Relaxed structures from a DFT study of Na on Al's site in AlP (F-43m)

They can include metastable forms and reference structures, such as a clean host or a free molecule. Learned potentials proposed many of the starting structures, and made any amorphous part.

A periodic cell (Al63NaP64, net moment 2 μB), relaxed in r2SCAN:
128
Lattice="-10.9567 0 10.9567 0 10.9567 10.9567 -10.9567 10.9567 0" pbc="T T T"
Al -5.461 5.461 0.008
Al -8.158 8.169 0.027
Al -5.477 2.738 2.739
Al -8.212 5.474 2.745
Al -5.473 8.214 2.741
Al -2.782 0.036 2.78
Al -10.931 8.168 2.8
P -4.107 4.109 4.107
P -6.846 6.847 4.111
P -9.579 9.59 4.116
P -12.323 12.333 4.114
Al -5.478 0.009 5.479
Al -8.217 2.738 5.479
Al -2.74 2.74 5.479
Al -10.949 5.461 5.496
Al -5.478 5.474 5.479
Al -0.009 5.466 5.466
Al -13.695 8.211 5.491
Al -8.216 8.215 5.484
Al -2.739 8.216 5.476
Al -10.96 10.953 5.479
Al -5.474 10.952 5.482
Al -8.217 13.69 5.478
P -6.85 4.109 6.849
P -4.11 6.848 6.846
P -15.064 12.328 6.85
P -9.59 12.323 6.848
P -12.329 15.065 6.849
P -9.583 6.845 6.852
P -12.325 9.584 6.851
P -6.849 9.584 6.85
Al -8.177 0.036 8.174
Al -5.478 2.74 8.217
Al -8.225 5.469 8.225
Al -2.744 5.475 8.213
Al -16.423 8.211 8.219
Al -10.956 8.21 8.222
Al -5.481 8.216 8.218
Al -0.029 8.175 8.161
Al -13.696 10.953 8.218
Al -8.217 10.955 8.219
Al -10.958 13.692 8.216
Al -5.474 13.691 8.219
Al -8.217 16.422 8.219
P -9.591 4.099 9.586
P -12.324 6.841 9.59
P -6.851 6.846 9.584
P -15.063 9.584 9.589
P -9.587 9.586 9.587
P -4.113 9.594 9.577
P -17.8 12.333 9.591
P -12.327 12.324 9.586
P -6.847 12.324 9.59
P -15.064 15.065 9.584
P -9.59 15.062 9.591
P -12.328 17.801 9.585
Al -5.491 5.467 10.948
Al -2.794 8.177 10.927
Al -10.956 5.464 10.957
Al -13.692 8.21 10.957
Al -8.221 8.211 10.957
Al -16.434 10.953 10.954
Al -10.956 10.954 10.957
Al -5.477 10.952 10.96
Al -19.179 13.696 10.967
Al -13.697 13.692 10.956
Al -8.215 13.691 10.959
Al -10.956 16.432 10.957
Na -10.929 21.713 10.984
P -12.327 4.099 12.323
P -15.061 6.845 12.33
P -9.589 6.842 12.324
P -17.798 9.59 12.335
P -12.326 9.586 12.326
P -6.851 9.584 12.325
P -15.065 12.323 12.324
P -9.586 12.324 12.328
P -4.112 12.334 12.32
P -17.796 15.069 12.328
P -12.323 15.062 12.323
P -6.848 15.064 12.33
P -15.09 17.777 12.335
P -9.585 17.801 12.329
P -20.432 12.415 12.439
P -12.554 20.311 12.559
Al -13.688 5.469 13.689
Al -8.221 5.471 13.693
Al -10.957 8.211 13.693
Al -5.49 8.212 13.696
Al -19.153 10.976 13.718
Al -13.695 10.955 13.697
Al -8.217 10.952 13.697
Al -21.902 13.697 13.693
Al -16.435 13.69 13.696
Al -10.955 13.692 13.699
Al -13.694 16.422 13.697
P -12.33 6.846 15.062
P -15.064 9.584 15.065
P -9.589 9.584 15.063
P -17.783 12.327 15.088
P -12.323 12.324 15.067
P -6.849 12.327 15.064
P -20.543 15.069 15.074
P -15.063 15.06 15.065
P -9.584 15.064 15.066
P -17.805 17.794 15.065
P -12.333 17.771 15.097
P -15.083 20.531 15.085
Al -8.218 8.212 16.423
Al -10.953 10.952 16.436
Al -13.695 13.69 16.439
Al -16.434 16.425 16.436
P -12.336 9.594 17.8
P -15.081 12.325 17.79
P -9.593 12.334 17.802
P -17.805 15.06 17.807
P -12.325 15.065 17.801
P -20.535 17.776 17.779
P -15.064 17.794 17.807
P -17.786 20.531 17.786
Al -13.701 10.99 19.169
Al -10.985 13.683 19.188
Al -13.692 16.425 19.178
P -20.311 20.311 20.315
P -12.398 12.377 20.471
P -15.068 15.065 20.545
P -17.774 17.772 20.537
Al -13.681 13.683 21.886

A periodic cell (Al63NaP64, charge +1, net moment 1 μB), relaxed in r2SCAN:
128
Lattice="-10.9567 0 10.9567 0 10.9567 10.9567 -10.9567 10.9567 0" pbc="T T T"
Al -5.424 2.736 2.704
Al -5.506 8.218 2.728
Al -13.664 10.959 2.74
Al -10.947 8.175 2.773
P -4.091 4.11 4.094
P -6.857 6.834 4.115
P -9.594 9.574 4.108
P -12.308 12.335 4.095
Al -10.712 5.638 5.313
Al -5.609 10.899 5.401
Al -8.113 2.718 5.462
Al -5.452 5.482 5.465
Al -0.021 5.476 5.46
Al -13.7 8.212 5.512
Al -8.224 8.211 5.472
Al -10.963 10.95 5.468
Al -16.413 10.95 5.48
Al -13.684 13.688 5.465
Al -8.254 13.695 5.452
P -6.801 4.108 6.845
P -4.092 6.853 6.84
P -15.053 12.322 6.843
P -9.601 12.321 6.841
P -12.331 15.06 6.838
P -9.569 6.836 6.91
P -12.33 9.586 6.852
P -6.881 9.552 6.863
Al -10.58 2.77 8.201
Al -8.115 5.492 8.235
Al -10.987 8.223 8.234
Al -5.43 8.244 8.209
Al -0.013 8.195 8.194
Al -19.125 10.92 8.245
Al -13.705 10.948 8.224
Al -8.245 10.946 8.211
Al -16.418 13.675 8.229
Al -10.97 13.688 8.21
Al -5.575 13.699 8.204
Al -13.695 16.42 8.208
Al -8.255 16.442 8.21
Al -13.806 5.478 8.332
P -12.341 6.834 9.592
P -6.787 6.885 9.597
P -15.073 9.575 9.589
P -9.599 9.577 9.592
P -4.045 9.638 9.576
P -17.797 12.328 9.604
P -12.334 12.319 9.586
P -6.883 12.311 9.593
P -15.059 15.057 9.585
P -9.603 15.058 9.583
P -12.334 17.788 9.576
P -9.463 4.171 9.65
Al -13.786 2.916 10.907
Al -5.462 10.97 10.937
Al -10.949 5.492 10.963
Al -13.714 8.211 10.965
Al -8.201 8.223 10.953
Al -16.447 10.94 10.964
Al -10.974 10.946 10.958
Al -13.709 13.676 10.956
Al -8.246 13.688 10.958
Al -16.424 16.415 10.961
Al -10.965 16.426 10.952
Al -5.6 16.495 11.011
Al -13.704 19.132 10.955
Al -8.257 19.185 10.972
Al -19.146 13.664 11.052
P -12.32 4.117 12.308
P -15.093 6.849 12.328
P -9.569 6.856 12.321
P -17.834 9.59 12.329
P -12.337 9.578 12.329
P -6.822 9.595 12.312
P -20.583 12.334 12.28
P -15.076 12.316 12.333
P -9.601 12.313 12.332
P -4.038 12.332 12.262
P -12.333 15.052 12.32
P -15.075 17.778 12.337
P -9.597 17.774 12.345
P -6.881 15.037 12.354
P -17.773 15.078 12.351
P -12.416 20.385 12.432
Al -19.254 10.995 13.629
Al -13.695 5.487 13.679
Al -10.95 8.216 13.687
Al -13.718 10.938 13.693
Al -8.201 10.952 13.682
Al -21.863 13.681 13.658
Al -16.447 13.675 13.713
Al -10.993 13.669 13.683
Al -19.172 16.43 13.701
Al -13.709 16.391 13.691
Al -8.219 16.42 13.707
Al -16.431 19.168 13.692
P -12.332 6.859 15.048
P -17.872 12.317 15.027
P -6.789 12.311 15.021
P -15.096 9.577 15.056
P -9.572 9.588 15.053
P -12.344 12.311 15.075
P -9.575 14.99 15.076
P -20.566 15.085 15.057
P -15.069 15.052 15.091
P -12.357 17.739 15.118
P -17.801 17.807 15.062
P -15.051 20.527 15.065
Al -13.702 8.223 16.413
Al -10.95 10.944 16.415
Al -13.811 13.573 16.427
Al -16.457 16.425 16.438
Al -19.177 19.165 16.431
P -15.276 12.282 17.717
P -9.476 12.27 17.744
P -12.332 9.604 17.788
P -17.857 15.076 17.784
P -20.564 17.796 17.773
P -15.065 17.773 17.809
P -17.777 20.514 17.792
P -12.629 14.588 18.272
Al -13.806 10.999 18.99
Al -16.437 19.15 19.189
P -12.694 12.979 19.876
P -17.863 17.826 20.539
P -20.505 20.454 20.458
P -15.269 15.14 20.579
Na -11.401 11.2 21.563

A periodic cell (Al63NaP64, charge +2), relaxed in r2SCAN:
128
Lattice="-10.9567 0 10.9567 0 10.9567 10.9567 -10.9567 10.9567 0" pbc="T T T"
Al -8.186 8.244 0.109
Al -8.274 10.806 2.567
Al -5.425 2.724 2.709
Al -8.217 5.459 2.774
Al -5.406 8.156 2.795
Al -0.227 2.848 2.86
P -4.069 4.09 4.101
P -6.831 6.815 4.134
P -9.599 9.525 4.088
P -12.342 12.238 4.09
Al -10.789 5.552 5.388
Al -5.668 10.879 5.359
Al -8.284 13.641 5.443
Al -8.103 2.718 5.47
Al -5.424 5.476 5.483
Al -0.02 5.535 5.543
Al -8.226 8.179 5.474
Al -2.707 8.231 5.523
Al -16.435 10.937 5.504
Al -10.933 10.902 5.471
Al -13.656 13.687 5.473
P -6.773 4.101 6.848
P -12.322 9.549 6.831
P -15.001 12.298 6.816
P -9.617 12.297 6.85
P -9.573 6.804 6.908
P -4.071 6.855 6.868
P -6.894 9.536 6.863
P -12.314 15.067 6.866
Al -10.615 2.754 8.182
Al -8.112 5.471 8.23
Al -10.984 8.195 8.229
Al -5.434 8.24 8.224
Al -13.668 10.924 8.215
Al -8.257 10.923 8.22
Al -16.288 13.726 8.177
Al -10.964 13.676 8.233
Al -5.638 13.701 8.188
Al -13.642 16.473 8.246
Al -8.285 16.454 8.238
Al -19.027 10.983 8.28
Al -10.977 19.35 8.416
P -17.591 12.337 9.526
P -9.456 4.113 9.633
P -12.333 6.794 9.583
P -6.799 6.867 9.6
P -15.025 9.54 9.578
P -9.611 9.553 9.595
P -4.049 9.639 9.592
P -12.327 12.302 9.595
P -6.906 12.302 9.597
P -15.004 15.092 9.604
P -9.614 15.058 9.606
P -12.309 17.855 9.659
Na -0.989 11.192 10.599
Al -10.912 5.473 10.935
Al -5.488 10.96 10.938
Al -19.099 13.499 10.872
Al -13.68 8.181 10.967
Al -8.206 8.213 10.954
Al -16.354 10.912 10.964
Al -10.966 10.932 10.967
Al -13.68 13.677 10.968
Al -8.255 13.682 10.974
Al -16.479 16.357 10.963
Al -10.95 16.436 10.992
Al -5.624 16.503 11.024
Al -13.751 19.126 11.054
P -20.488 11.714 11.681
P -12.341 4.1 12.244
P -15.051 6.809 12.329
P -9.581 6.841 12.318
P -12.327 9.56 12.337
P -6.837 9.581 12.321
P -15.037 12.306 12.348
P -9.607 12.304 12.346
P -4.043 12.311 12.259
P -17.876 14.96 12.312
P -12.327 15.055 12.344
P -17.665 9.511 12.363
P -6.882 15.032 12.368
P -15.154 17.725 12.351
P -9.583 17.789 12.375
P -12.415 20.368 12.461
Al -8.242 5.438 13.667
Al -13.679 5.477 13.706
Al -10.941 8.214 13.7
Al -13.689 10.924 13.713
Al -8.206 10.945 13.691
Al -16.48 13.632 13.682
Al -10.985 13.665 13.702
Al -13.746 16.373 13.696
Al -16.478 19.136 13.715
Al -13.732 21.802 13.69
Al -11.009 19.085 13.755
P -17.968 12.271 14.934
P -6.788 12.302 15.032
P -12.319 6.864 15.077
P -15.053 9.575 15.107
P -9.578 9.587 15.072
P -12.337 12.309 15.099
P -15.133 15.029 15.064
P -9.573 14.986 15.098
P -20.596 15.063 15.059
P -17.868 17.771 15.072
P -15.12 20.503 15.098
P -12.391 17.683 15.155
Al -10.931 10.958 16.442
Al -13.85 13.576 16.395
Al -16.496 16.407 16.433
Al -13.732 19.15 16.461
Al -19.198 19.168 16.462
P -15.351 12.302 17.669
P -9.448 12.265 17.775
P -17.928 15.076 17.766
P -15.109 17.768 17.8
P -17.802 20.512 17.826
P -12.31 9.659 17.866
P -20.6 17.926 17.921
P -12.644 14.633 18.203
Al -13.89 11.032 18.956
Al -16.442 19.15 19.199
Al -13.835 16.443 19.265
P -12.752 13.036 19.807
P -15.323 15.159 20.546
P -17.891 17.851 20.553
P -20.371 20.924 20.922
Al -13.868 13.874 21.821

A periodic cell (Al26NaP27, charge +2), relaxed in HSE06:
54
Lattice="-8.2175 0 8.2175 0 8.2175 8.2175 -8.2175 8.2175 0" pbc="T T T"
Al -5.545 5.382 0.359
Al -0.563 2.728 2.639
Al -2.885 5.57 2.879
Al -5.502 8.324 2.987
P -4.204 4.106 4.186
P -6.907 6.865 4.152
P -9.786 9.544 4.167
Al -10.922 5.591 5.34
Al -8.224 13.299 5.258
Al -5.447 10.817 5.427
Al -8.3 2.772 5.548
Al -5.514 5.529 5.544
Al -8.268 8.245 5.482
Al -2.922 2.685 5.568
Al -2.626 8.211 5.624
P -6.856 9.579 6.838
P -9.594 12.213 6.812
P -6.905 4.157 6.883
P -4.062 6.84 6.882
P -9.671 6.907 6.852
P -12.537 9.524 6.98
Na -15.742 8.406 7.982
Al -8.276 5.546 8.2
Al -5.475 8.2 8.195
Al -8.229 10.898 8.232
Al -10.746 13.806 8.195
Al -5.463 2.963 8.305
Al -11.02 8.237 8.271
Al -2.883 11.01 8.262
P -9.352 15.208 9.437
P -9.837 4.319 9.537
P -12.108 12.389 9.511
P -6.859 6.849 9.569
P -9.583 9.539 9.623
P -4.2 9.623 9.597
P -12.462 6.971 9.691
P -6.948 12.21 9.744
P -14.853 10.302 10.286
Al -2.649 8.197 10.734
Al -5.357 5.484 10.775
Al -8.299 13.777 10.937
Al -8.211 8.166 10.991
Al -10.893 10.967 10.976
Al -5.544 10.869 11.102
P -14.845 11.947 11.879
P -12.248 15.113 12.12
P -9.558 12.363 12.33
P -9.511 6.769 12.405
P -12.148 9.55 12.408
P -6.924 9.49 12.477
Al -13.592 16.308 13.596
P -14.452 14.198 14.624
P -12.7 12.705 14.733
P -9.713 9.78 15.15

A periodic cell (Al26NaP27, charge +1, net moment 1 μB), relaxed in HSE06:
54
Lattice="-8.2175 0 8.2175 0 8.2175 8.2175 -8.2175 8.2175 0" pbc="T T T"
Al -5.571 5.508 0.116
Al -5.674 8.207 2.622
Al -5.289 2.706 2.703
Al -10.889 8.16 2.804
Al -8.092 5.369 2.87
P -4.026 4.119 4.121
P -9.546 9.582 4.119
P -6.816 6.798 4.199
Al -7.771 2.778 5.481
Al -5.305 5.538 5.52
Al -0.051 5.462 5.465
Al -13.635 8.236 5.527
Al -8.22 8.196 5.504
Al -10.905 10.943 5.498
Al -5.573 10.964 5.463
Al -11.056 5.491 5.591
P -6.676 4.208 6.92
P -9.597 6.84 6.867
P -3.927 6.933 6.891
P -12.297 9.613 6.881
P -6.848 9.566 6.875
P -9.57 12.321 6.888
Na -0.685 8.305 7.961
Al -10.987 2.942 8.14
Al -8.181 5.513 8.222
Al -10.973 8.198 8.238
Al -5.403 8.241 8.21
Al -8.22 10.925 8.241
Al -13.718 10.879 8.31
Al -10.944 13.616 8.309
P -15.21 9.519 9.438
P -3.916 9.562 9.513
P -9.553 4.143 9.569
P -12.36 6.861 9.62
P -6.793 6.883 9.574
P -9.601 9.578 9.608
P -12.381 12.299 9.617
P -6.828 12.224 9.669
P -9.651 14.74 9.895
Al -10.931 5.501 10.94
Al -8.185 8.224 10.934
Al -16.409 10.898 10.884
Al -11.076 10.861 10.94
Al -13.72 13.689 10.978
P -6.693 9.548 12.248
P -12.551 9.56 12.223
P -9.573 6.894 12.31
P -15.132 12.331 12.294
P -12.342 15.051 12.354
P -9.83 11.936 12.717
Al -11.049 8.308 13.481
P -9.908 10.298 14.34
P -15.006 14.994 14.987
P -12.516 12.395 15.101

A periodic cell (Al26NaP27, net moment 2 μB), relaxed in HSE06:
54
Lattice="-8.2175 0 8.2175 0 8.2175 8.2175 -8.2175 8.2175 0" pbc="T T T"
Al -5.411 5.436 0.028
Al -5.473 2.755 2.744
Al -2.784 0.059 2.775
Al -8.193 5.436 2.808
P -4.113 4.143 4.106
P -6.846 6.878 4.105
P -9.584 9.614 4.109
Al -5.442 0.059 5.433
Al -0.038 5.447 5.412
Al -8.242 2.728 5.516
Al -2.749 2.758 5.467
Al -10.945 5.479 5.49
Al -5.484 5.505 5.479
Al -8.222 8.232 5.478
P -6.85 4.133 6.837
P -9.588 6.868 6.849
P -4.111 6.882 6.836
P -12.326 9.615 6.85
P -6.851 9.605 6.847
P -9.592 12.339 6.844
Al -10.918 2.729 8.195
Al -5.503 2.752 8.213
Al -2.804 5.449 8.178
Al -8.218 5.488 8.215
Al -10.958 8.233 8.214
Al -5.479 8.232 8.218
Al -8.218 10.967 8.216
Na -8.179 16.168 8.255
P -9.596 4.135 9.584
P -12.329 6.877 9.589
P -6.854 6.869 9.582
P -9.587 9.605 9.584
P -4.112 9.617 9.576
P -12.344 12.319 9.593
P -6.848 12.341 9.588
P -14.987 9.685 9.667
P -9.831 14.833 9.829
Al -8.221 2.753 10.933
Al -5.493 5.487 10.942
Al -10.956 5.503 10.952
Al -8.216 8.233 10.957
Al -13.687 8.265 10.965
Al -10.96 10.959 10.964
P -9.597 6.881 12.324
P -12.32 9.601 12.333
P -6.858 9.619 12.323
P -15.059 12.319 12.308
P -12.327 15.055 12.326
P -9.591 12.31 12.351
Al -10.939 8.281 13.712
Al -13.689 10.96 13.693
P -14.823 14.831 14.82
P -9.611 9.627 15.042
P -12.301 12.311 15.062

A periodic cell (Al26NaP27, charge -1, net moment 1 μB), relaxed in HSE06:
54
Lattice="-8.2175 0 8.2175 0 8.2175 8.2175 -8.2175 8.2175 0" pbc="T T T"
Al -5.482 2.769 2.736
Al -2.762 0.061 2.762
Al -8.221 5.458 2.8
P -4.109 4.141 4.108
P -6.84 6.875 4.105
P -9.578 9.626 4.112
Al -5.455 0.06 5.458
Al -2.734 2.769 5.481
Al -10.949 5.471 5.487
Al -5.491 5.497 5.49
Al -8.219 8.231 5.473
P -6.847 4.111 6.848
P -4.109 6.874 6.839
P -6.846 9.609 6.846
P -9.585 6.863 6.85
P -12.321 9.627 6.856
P -9.583 12.365 6.852
Al -13.637 5.461 8.212
Al -8.216 5.473 8.218
Al -2.797 5.462 8.221
Al -10.962 8.231 8.216
Al -5.474 8.23 8.22
Al -8.216 10.978 8.218
Na -8.218 16.164 8.223
Al -13.738 10.939 8.261
P -9.586 4.112 9.587
P -12.328 6.873 9.596
P -6.849 6.862 9.586
P -15.039 9.616 9.614
P -9.589 9.609 9.588
P -4.114 9.626 9.579
P -12.35 12.309 9.58
P -6.851 12.365 9.583
P -9.809 14.874 9.812
Al -10.944 5.496 10.944
Al -13.713 8.287 10.938
Al -16.39 10.94 10.914
Al -5.484 5.471 10.95
Al -8.215 8.231 10.961
Al -10.97 10.966 10.974
P -9.594 6.873 12.327
P -12.325 9.58 12.328
P -6.855 9.624 12.322
P -15.072 12.311 12.301
P -12.326 15.069 12.327
P -9.58 12.307 12.355
Al -8.211 5.463 13.639
Al -10.936 8.284 13.715
Al -8.259 10.936 13.741
Al -13.679 10.967 13.681
P -14.846 14.879 14.847
P -9.613 9.614 15.04
P -12.298 12.308 15.073
Al -10.911 10.937 16.393

A periodic cell (Al26NaP27, charge -2), relaxed in HSE06:
54
Lattice="-8.2175 0 8.2175 0 8.2175 8.2175 -8.2175 8.2175 0" pbc="T T T"
Na -8.212 8.205 0.008
P -4.111 4.122 4.109
P -6.85 6.851 4.096
P -9.594 9.593 4.101
Al -5.487 5.492 5.485
Al -8.219 8.217 5.464
Al -10.953 10.959 5.481
P -6.844 4.105 6.846
P -4.098 6.85 6.849
P -9.588 6.852 6.847
P -12.335 9.594 6.84
P -9.59 12.342 6.846
P -6.851 9.587 6.851
Al -8.216 5.467 8.216
Al -10.971 8.219 8.215
Al -5.465 8.216 8.22
Al -8.217 10.974 8.217
Al -13.7 10.951 8.256
Al -10.954 13.699 8.261
P -9.588 4.108 9.59
P -6.848 6.85 9.589
P -12.337 6.851 9.584
P -9.583 9.588 9.583
P -4.102 9.592 9.593
P -12.327 12.322 9.579
P -6.848 12.344 9.588
P -14.967 9.696 9.686
P -9.692 14.97 9.69
Al -10.951 5.49 10.949
Al -13.702 8.261 10.949
Al -8.214 8.218 10.973
Al -16.398 10.952 10.952
Al -10.963 10.956 10.966
Al -5.483 10.959 10.951
Al -13.689 13.681 10.964
Al -8.263 13.699 10.955
Al -10.957 16.394 10.957
P -9.585 6.848 12.336
P -12.324 9.576 12.33
P -6.84 9.594 12.334
P -15.074 12.323 12.325
P -9.577 12.32 12.33
P -12.325 15.07 12.327
Al -10.945 8.258 13.706
Al -8.254 10.948 13.704
Al -13.687 10.958 13.69
Al -16.391 13.699 13.7
Al -10.961 13.68 13.691
Al -13.696 16.394 13.696
P -9.681 9.69 14.972
P -14.963 14.971 14.962
P -12.322 12.322 15.076
Al -10.949 10.95 16.399
Al -13.698 13.698 16.391

A periodic cell (Al26NaP27, charge -1, net moment 1 μB), relaxed in HSE06:
54
Lattice="-8.2175 0 8.2175 0 8.2175 8.2175 -8.2175 8.2175 0" pbc="T T T"
Al -5.417 5.434 0.043
Al -2.741 0.01 2.741
Al -5.478 2.757 2.741
Al -8.259 5.493 2.766
P -4.127 4.14 4.128
P -6.853 6.87 4.103
P -9.59 9.602 4.115
Al -5.445 0.073 5.447
Al -0.041 5.437 5.421
Al -2.74 2.757 5.478
Al -10.958 5.471 5.486
Al -5.504 5.509 5.502
Al -8.222 8.223 5.48
P -6.852 4.109 6.853
P -9.598 6.859 6.855
P -4.105 6.868 6.851
P -12.329 9.63 6.867
P -6.851 9.605 6.851
P -9.604 12.349 6.865
Al -8.215 5.479 8.217
Al -10.966 8.231 8.222
Al -5.48 8.222 8.221
Al -8.223 10.969 8.223
Al -2.766 5.494 8.259
Al -13.728 10.963 8.275
P -9.586 4.12 9.587
P -12.328 6.874 9.609
P -6.854 6.859 9.599
P -15.02 9.65 9.641
P -9.601 9.609 9.601
P -4.117 9.601 9.59
P -12.339 12.33 9.585
P -6.865 12.348 9.603
P -9.704 14.973 9.703
Al -16.416 10.937 10.93
Al -10.956 5.481 10.957
Al -8.221 8.23 10.967
Al -13.721 8.282 10.953
Al -10.979 10.976 10.982
Al -13.702 13.689 10.96
P -9.608 6.873 12.329
P -12.329 9.579 12.333
P -6.865 9.628 12.329
P -15.078 12.31 12.313
P -9.583 12.329 12.343
P -12.333 15.073 12.334
Al -10.95 8.28 13.724
Al -13.686 10.959 13.689
Al -8.273 10.96 13.731
P -14.801 14.809 14.804
P -9.639 9.647 15.023
P -12.309 12.309 15.08
Na -16.338 16.254 16.345
Al -10.927 10.934 16.419

A periodic cell (Al26NaP27, charge +3, net moment 1 μB), relaxed in HSE06:
54
Lattice="-8.2175 0 8.2175 0 8.2175 8.2175 -8.2175 8.2175 0" pbc="T T T"
Al -5.493 5.528 0.157
Al -5.692 8.036 2.475
Al -5.249 2.725 2.704
Al -10.888 8.261 2.818
Al -8.141 5.177 3.039
Al -0.22 3.124 3.063
P -3.945 4.111 4.113
P -9.438 9.571 4.142
P -6.824 6.745 4.158
Al -7.787 2.705 5.444
Al -5.289 5.496 5.479
Al -13.518 8.24 5.52
Al -8.117 8.169 5.538
Al -10.787 11.021 5.513
Al -5.58 10.973 5.471
Al -11.032 5.504 5.58
P -9.535 6.815 6.842
P -12.119 9.6 6.812
P -6.681 4.149 6.853
P -3.952 6.937 6.861
P -6.825 9.596 6.902
P -9.493 12.41 6.95
Na -1.313 8.205 7.971
Al -10.985 2.977 8.094
Al -13.75 10.684 8.103
Al -8.098 5.516 8.187
Al -10.867 8.186 8.232
Al -5.394 8.247 8.209
Al -8.184 10.952 8.288
Al -11.09 13.516 8.274
P -15.214 8.856 8.804
P -9.505 4.165 9.52
P -3.881 9.587 9.476
P -12.211 6.821 9.622
P -6.784 6.902 9.567
P -9.574 9.597 9.625
P -12.55 12.165 9.569
P -6.802 12.262 9.702
P -9.873 14.539 10.086
Al -5.509 5.488 10.945
Al -8.155 8.252 10.947
Al -11.148 10.817 10.887
Al -10.837 5.521 10.992
P -12.713 9.553 12.104
P -6.62 9.527 12.245
P -12.285 15.03 12.294
P -9.534 6.962 12.372
P -15.101 12.578 12.516
P -9.904 11.932 12.647
Al -11.156 8.337 13.378
Al -8.218 5.784 13.96
P -9.952 10.315 14.255
P -12.519 12.432 15.075
P -14.895 15.424 15.408

A periodic cell (Al26NaP27, charge +3, net moment 1 μB), relaxed in DD-RSH-CAM:
54
Lattice="-8.2175 0 8.2175 0 8.2175 8.2175 -8.2175 8.2175 0" pbc="T T T"
Al -5.493 5.527 0.157
Al -5.694 8.037 2.475
Al -5.248 2.724 2.705
Al -10.886 8.261 2.817
Al -8.14 5.176 3.04
Al -0.219 3.124 3.062
P -3.945 4.111 4.113
P -9.437 9.571 4.143
P -6.824 6.745 4.159
Al -7.788 2.705 5.443
Al -5.288 5.496 5.479
Al -13.517 8.24 5.52
Al -8.116 8.168 5.539
Al -10.787 11.021 5.514
Al -5.58 10.973 5.471
Al -11.032 5.503 5.579
P -9.535 6.815 6.842
P -12.119 9.601 6.813
P -6.68 4.149 6.853
P -3.952 6.938 6.862
P -6.825 9.596 6.902
P -9.493 12.41 6.951
Na -1.314 8.204 7.971
Al -10.984 2.976 8.094
Al -13.752 10.683 8.103
Al -8.097 5.515 8.187
Al -10.866 8.185 8.232
Al -5.394 8.247 8.209
Al -8.183 10.952 8.288
Al -11.089 13.516 8.274
P -15.22 8.855 8.803
P -9.505 4.165 9.52
P -3.881 9.587 9.476
P -12.212 6.823 9.622
P -6.784 6.903 9.567
P -9.574 9.598 9.625
P -12.551 12.165 9.569
P -6.802 12.262 9.702
P -9.871 14.538 10.086
Al -5.509 5.488 10.945
Al -8.155 8.252 10.947
Al -11.148 10.817 10.887
Al -10.838 5.521 10.992
P -12.714 9.553 12.103
P -6.619 9.526 12.245
P -12.284 15.03 12.293
P -9.534 6.963 12.371
P -15.1 12.58 12.518
P -9.907 11.932 12.647
Al -11.156 8.337 13.377
Al -8.219 5.785 13.961
P -9.953 10.314 14.254
P -12.519 12.432 15.076
P -14.893 15.424 15.408

A periodic cell (Al26NaP27, charge +2), relaxed in DD-RSH-CAM:
54
Lattice="-8.2175 0 8.2175 0 8.2175 8.2175 -8.2175 8.2175 0" pbc="T T T"
Al -5.545 5.381 0.358
Al -0.563 2.728 2.639
Al -2.885 5.57 2.878
Al -5.502 8.324 2.986
P -4.204 4.106 4.186
P -6.907 6.864 4.151
P -9.787 9.543 4.167
Al -10.923 5.591 5.34
Al -8.225 13.298 5.258
Al -5.447 10.817 5.427
Al -8.301 2.772 5.549
Al -5.514 5.529 5.543
Al -8.268 8.245 5.481
Al -2.923 2.684 5.568
Al -2.625 8.21 5.624
P -6.856 9.579 6.838
P -9.595 12.213 6.813
P -6.905 4.157 6.882
P -4.062 6.84 6.882
P -9.671 6.907 6.851
P -12.538 9.523 6.981
Na -15.74 8.406 7.983
Al -8.275 5.545 8.2
Al -5.474 8.2 8.194
Al -8.229 10.898 8.232
Al -10.745 13.807 8.195
Al -5.465 2.963 8.305
Al -11.02 8.237 8.271
Al -2.883 11.01 8.263
P -9.349 15.211 9.434
P -9.837 4.32 9.537
P -12.108 12.389 9.51
P -6.859 6.85 9.569
P -9.583 9.54 9.623
P -4.2 9.622 9.598
P -12.462 6.971 9.691
P -6.948 12.21 9.745
P -14.853 10.302 10.286
Al -2.648 8.197 10.733
Al -5.357 5.484 10.775
Al -8.3 13.778 10.936
Al -8.21 8.166 10.991
Al -10.894 10.967 10.976
Al -5.544 10.869 11.103
P -14.843 11.946 11.879
P -12.248 15.114 12.12
P -9.557 12.363 12.33
P -9.511 6.77 12.404
P -12.148 9.549 12.409
P -6.925 9.491 12.477
Al -13.593 16.307 13.597
P -14.454 14.197 14.624
P -12.7 12.705 14.73
P -9.711 9.778 15.153

A periodic cell (Al26NaP27, charge +1, net moment 1 μB), relaxed in DD-RSH-CAM:
54
Lattice="-8.2175 0 8.2175 0 8.2175 8.2175 -8.2175 8.2175 0" pbc="T T T"
Al -5.573 5.51 0.113
Al -5.675 8.208 2.62
Al -5.288 2.707 2.703
Al -10.889 8.163 2.805
Al -8.09 5.364 2.874
P -4.025 4.119 4.121
P -9.544 9.584 4.12
P -6.815 6.799 4.2
Al -7.772 2.776 5.482
Al -5.304 5.536 5.52
Al -0.049 5.464 5.465
Al -13.636 8.234 5.528
Al -8.22 8.195 5.505
Al -10.905 10.943 5.499
Al -5.572 10.964 5.463
Al -11.055 5.49 5.591
P -6.675 4.208 6.92
P -9.597 6.84 6.867
P -3.926 6.934 6.892
P -12.297 9.613 6.881
P -6.847 9.566 6.875
P -9.569 12.322 6.887
Na -0.689 8.305 7.961
Al -10.986 2.942 8.139
Al -8.181 5.513 8.222
Al -10.973 8.197 8.238
Al -5.403 8.241 8.21
Al -8.22 10.925 8.241
Al -13.719 10.878 8.31
Al -10.944 13.614 8.306
P -15.215 9.517 9.435
P -3.915 9.562 9.512
P -9.553 4.143 9.569
P -12.361 6.861 9.619
P -6.793 6.883 9.574
P -9.601 9.578 9.608
P -12.382 12.299 9.617
P -6.827 12.224 9.668
P -9.652 14.738 9.897
Al -10.931 5.502 10.94
Al -8.185 8.225 10.935
Al -16.408 10.899 10.885
Al -11.075 10.861 10.94
Al -13.72 13.689 10.978
P -6.692 9.548 12.248
P -12.552 9.56 12.222
P -9.573 6.894 12.31
P -15.132 12.332 12.294
P -12.34 15.051 12.353
P -9.83 11.936 12.717
Al -11.048 8.308 13.481
P -9.908 10.296 14.34
P -15.013 15 14.99
P -12.516 12.396 15.101
